Relaxed structures: AlB3N4

In AlB3N4, every N atom was replaced by P or As. Each began in the structure of AlB3N4, and the atoms and the lattice relaxed within its symmetry.

AlB3N4 (C2/m), unstable to distortion according to a learned potential, relaxed in PBE+D3(BJ) (VASP):
{"group": "C2/m", "cell": {"a": 26.748, "b": 2.609, "c": 4.464, "beta": 93.45}, "sites": [["Al", "4i", 0.2015, 0, 0.8085], ["B", "4i", 0.0625, 0, 0.0308], ["B", "4i", 0.063, 0.5, 0.5318], ["B", "4i", 0.1972, 0.5, 0.3415], ["N", "4i", 0.0623, 0, 0.6975], ["N", "4i", 0.0631, 0.5, 0.1973], ["N", "4i", 0.1731, 0.5, 0.6083], ["N", "4i", 0.214, 0, 0.2071]]}

AlB3P4 (C2/m), relaxed in PBE+D3(BJ) (VASP):
{"group": "C2/m", "cell": {"a": 27.804, "b": 3.173, "c": 5.682, "beta": 90.03}, "sites": [["Al", "4i", 0.2268, 0, 0.7533], ["B", "4i", 0.0626, 0, 0.0026], ["B", "4i", 0.0633, 0.5, 0.5038], ["B", "4i", 0.1933, 0.5, 0.3112], ["P", "4i", 0.0589, 0, 0.6726], ["P", "4i", 0.0644, 0.5, 0.1713], ["P", "4i", 0.1687, 0.5, 0.6187], ["P", "4i", 0.1969, 0, 0.1358]]}

AlB3As4 (C2/m), unstable to distortion according to a learned potential, relaxed in PBE+D3(BJ) (VASP):
{"group": "C2/m", "cell": {"a": 24.625, "b": 3.305, "c": 6.114, "beta": 99.44}, "sites": [["Al", "4i", 0.2228, 0, 0.2277], ["As", "4i", 0.0638, 0, 0.3727], ["As", "4i", 0.0657, 0.5, 0.8773], ["As", "4i", 0.1584, 0.5, 0.3659], ["As", "4i", 0.1718, 0, 0.8517], ["B", "4i", 0.0356, 0, 0.0304], ["B", "4i", 0.0357, 0.5, 0.534], ["B", "4i", 0.1906, 0.5, 0.6864]]}
